Crystal record: Ti3TaAl4 (C2)

The starting structure is that of Ti (P6_3/mmc), with 1/2 of the Ti replaced by Al and 1/8 of the Ti replaced by Ta in one ordered arrangement.

Structure relaxed by r2SCAN in our DFT code. Relaxed separately: PBEsol (our DFT code).

Computing times, on virtual CPUs of a shared AMD EPYC server
Method | k-points | One run
r2SCAN (our DFT code) | 9×9×7 | 2.3 min on 1 CPU
PBEsol (our DFT code) | 9×9×7 | 1.7 min on 1 CPU
r2SCAN+SOC (VASP) | 9×9×7 | not given
HSE06 (our DFT code) | 7×7×6 | 2.3 min on 4 CPUs
One run is the wall time to compute the 8-atom cell from scratch, at fixed geometry with those k-points, plus any analysis of its bands, orbitals and charges, which differs between methods.

The resistivity is only the part that phonons cause in a perfect, ordered crystal, by the Boltzmann equation with harmonic phonons and no thermal expansion. In tests, half of 74 compounds measured 1.1 to 2 times r2SCAN's value, or 1.2 to 2.1 times PBEsol's, in part from their defects. A quarter measured more, carbides often several times as much, and a few about a third less than was computed. Spin-orbit coupling is left out, and can matter with Ta: in tests with Ta, W, Re, Ir and Pt, leaving it out put the resistivity 4 to 36% low. With a mean free path under about 3 nm a real metal's resistivity begins to saturate. That is left out, and may be why PBEsol puts titanium's and vanadium's about 25% high. Vanadium's is 60% high in r2SCAN, which makes its coupling too strong. The mean over directions is the inverse of the mean conductivity, and is near a polycrystal's value.

data_Ti3TaAl4
_symmetry_space_group_name_H-M 'C2'
_symmetry_Int_Tables_number 5
_cell_length_a 9.422
_cell_length_b 5.051
_cell_length_c 5.687
_cell_angle_alpha 90
_cell_angle_beta 105.94
_cell_angle_gamma 90
loop_
_atom_site_label
_atom_site_fract_x
_atom_site_fract_y
_atom_site_fract_z
Al1 0.2437 0.2878 0.3725
Al2 0.4916 0.4767 0.265
Ti1 0 0.4117 0
Ti2 0.2286 0.7845 0.1122
Ta1 0 0.4902 0.5

Property | r2SCAN | PBEsol
Formation energy (eV/atom) | −0.332 | −0.295
Volume per atom (Å³) | 16.27 | 16.04
Resistivity from phonons at 300 K (mean over directions), in μΩ cm | 117 | 123
Bulk modulus (GPa) | n/a | 129

It has no band gap in r2SCAN, and the states at the Fermi level are mainly Ti d. It has none in HSE06 either.

At 0 K, r2SCAN finds no imaginary vibration in a supercell of 64 atoms.